Relaxed structures: ScAlO3

In ScAlO3, one Sc atom in 7 was replaced by Ti or Ge. All runs used one cell of 35 atoms, in which the atoms and the lattice relaxed.

Ti substituting for Sc in ScAlO3 (R3m), 1 in 7, spin-polarized, relaxed in PBEsol (GPAW):
{"group": "R3", "cell": {"a": 8.462, "c": 17.468}, "sites": [["Al", "3a", 0, 0, 0.7363], ["Al", "9b", 0.0474, 0.8121, 0.4026], ["Al", "9b", 0.1431, 0.429, 0.7349], ["O", "3a", 0, 0, 0.4037], ["O", "3a", 0, 0, 0.6266], ["O", "3a", 0, 0, 0.8431], ["O", "9b", 0.0457, 0.8206, 0.2919], ["O", "9b", 0.0475, 0.8067, 0.5105], ["O", "9b", 0.0479, 0.8076, 0.0621], ["O", "9b", 0.143, 0.4279, 0.6264], ["O", "9b", 0.1431, 0.4274, 0.3965], ["O", "9b", 0.1438, 0.4302, 0.8417], ["Sc", "9b", 0.0487, 0.8087, 0.9067], ["Sc", "9b", 0.1431, 0.427, 0.2397], ["Ti", "3a", 0, 0, 0.2306]]}
